Relaxed structures: CdTa2O6

In CdTa2O6, every Cd atom was replaced by Zn or Sr. Each began in the structure of CdTa2O6, and the atoms and the lattice relaxed within its symmetry.

CdTa2O6 (C2/m), relaxed in MS-B86bl (VASP):
{"group": "C2/m", "cell": {"a": 10.074, "b": 3.812, "c": 7.19, "beta": 115.81}, "sites": [["Cd", "2a", 0, 0, 0], ["O", "4i", 0.0176, 0, 0.6909], ["O", "4i", 0.1619, 0.5, 0.1187], ["O", "4i", 0.1982, 0.5, 0.5643], ["Ta", "4i", 0.179, 0, 0.6287]]}

CdTa2O6 (C2/m), relaxed in r2SCAN+D3(BJ) (our DFT code):
{"group": "C2/m", "cell": {"a": 9.941, "b": 3.785, "c": 7.014, "beta": 115.78}, "sites": [["Cd", "2a", 0, 0, 0], ["O", "4i", 0.0143, 0, 0.6908], ["O", "4i", 0.1609, 0.5, 0.1101], ["O", "4i", 0.199, 0.5, 0.5658], ["Ta", "4i", 0.1795, 0, 0.6317]]}

ZnTa2O6 (C2/m), unstable to distortion according to a learned potential, relaxed in MS-B86bl (VASP):
{"group": "C2/m", "cell": {"a": 9.902, "b": 3.804, "c": 6.612, "beta": 114.05}, "sites": [["O", "4i", 0.0149, 0, 0.7104], ["O", "4i", 0.1568, 0.5, 0.0953], ["O", "4i", 0.1962, 0.5, 0.5684], ["Ta", "4i", 0.1825, 0, 0.6448], ["Zn", "2a", 0, 0, 0]]}

ZnTa2O6 (C2/m), unstable to distortion according to a learned potential, relaxed in r2SCAN+D3(BJ) (our DFT code):
{"group": "C2/m", "cell": {"a": 9.786, "b": 3.771, "c": 6.471, "beta": 114.28}, "sites": [["O", "4i", 0.0111, 0, 0.7083], ["O", "4i", 0.1552, 0.5, 0.0872], ["O", "4i", 0.1965, 0.5, 0.5692], ["Ta", "4i", 0.1823, 0, 0.647], ["Zn", "2a", 0, 0, 0]]}

SrTa2O6 (C2/m), relaxed in MS-B86bl (VASP):
{"group": "C2/m", "cell": {"a": 10.108, "b": 3.886, "c": 7.686, "beta": 115.01}, "sites": [["O", "4i", 0.0157, 0, 0.6757], ["O", "4i", 0.1747, 0.5, 0.1441], ["O", "4i", 0.1991, 0.5, 0.5628], ["Sr", "2a", 0, 0, 0], ["Ta", "4i", 0.1759, 0, 0.6157]]}

SrTa2O6 (C2/m), relaxed in r2SCAN+D3(BJ) (our DFT code):
{"group": "C2/m", "cell": {"a": 9.945, "b": 3.857, "c": 7.519, "beta": 114.78}, "sites": [["O", "4i", 0.0121, 0, 0.6754], ["O", "4i", 0.1744, 0.5, 0.1372], ["O", "4i", 0.1995, 0.5, 0.5641], ["Sr", "2a", 0, 0, 0], ["Ta", "4i", 0.1763, 0, 0.6181]]}

ZnTa2O6 (C2/m), held on the lattice of CdTa2O6, relaxed in r2SCAN (our DFT code):
{"group": "C2/m", "cell": {"a": 9.972, "b": 3.792, "c": 7.053, "beta": 115.8}, "sites": [["O", "4i", 0.0214, 0, 0.7067], ["O", "4i", 0.1516, 0.5, 0.1133], ["O", "4i", 0.1974, 0.5, 0.5656], ["Ta", "4i", 0.1823, 0, 0.6374], ["Zn", "2a", 0, 0, 0]]}

ZnTa2O6 (C2/m), held on the lattice of CdTa2O6, relaxed in PBEsol (our DFT code):
{"group": "C2/m", "cell": {"a": 9.964, "b": 3.785, "c": 7.038, "beta": 115.97}, "sites": [["O", "4i", 0.0205, 0, 0.7059], ["O", "4i", 0.151, 0.5, 0.1137], ["O", "4i", 0.1971, 0.5, 0.5645], ["Ta", "4i", 0.1815, 0, 0.6354], ["Zn", "2a", 0, 0, 0]]}

ZnTa2O6 (C2/m), held on the lattice of CdTa2O6, relaxed in MS-B86bl (VASP):
{"group": "C2/m", "cell": {"a": 10.075, "b": 3.812, "c": 7.192, "beta": 115.82}, "sites": [["O", "4i", 0.0254, 0, 0.708], ["O", "4i", 0.1515, 0.5, 0.1173], ["O", "4i", 0.1973, 0.5, 0.5656], ["Ta", "4i", 0.1832, 0, 0.6372], ["Zn", "2a", 0, 0, 0]]}

ZnTa2O6 (C2/m), held on the lattice of CdTa2O6, relaxed in r2SCAN+D3(BJ) (our DFT code):
{"group": "C2/m", "cell": {"a": 9.941, "b": 3.784, "c": 7.015, "beta": 115.79}, "sites": [["O", "4i", 0.0205, 0, 0.7071], ["O", "4i", 0.1517, 0.5, 0.1111], ["O", "4i", 0.1971, 0.5, 0.5656], ["Ta", "4i", 0.1822, 0, 0.6381], ["Zn", "2a", 0, 0, 0]]}
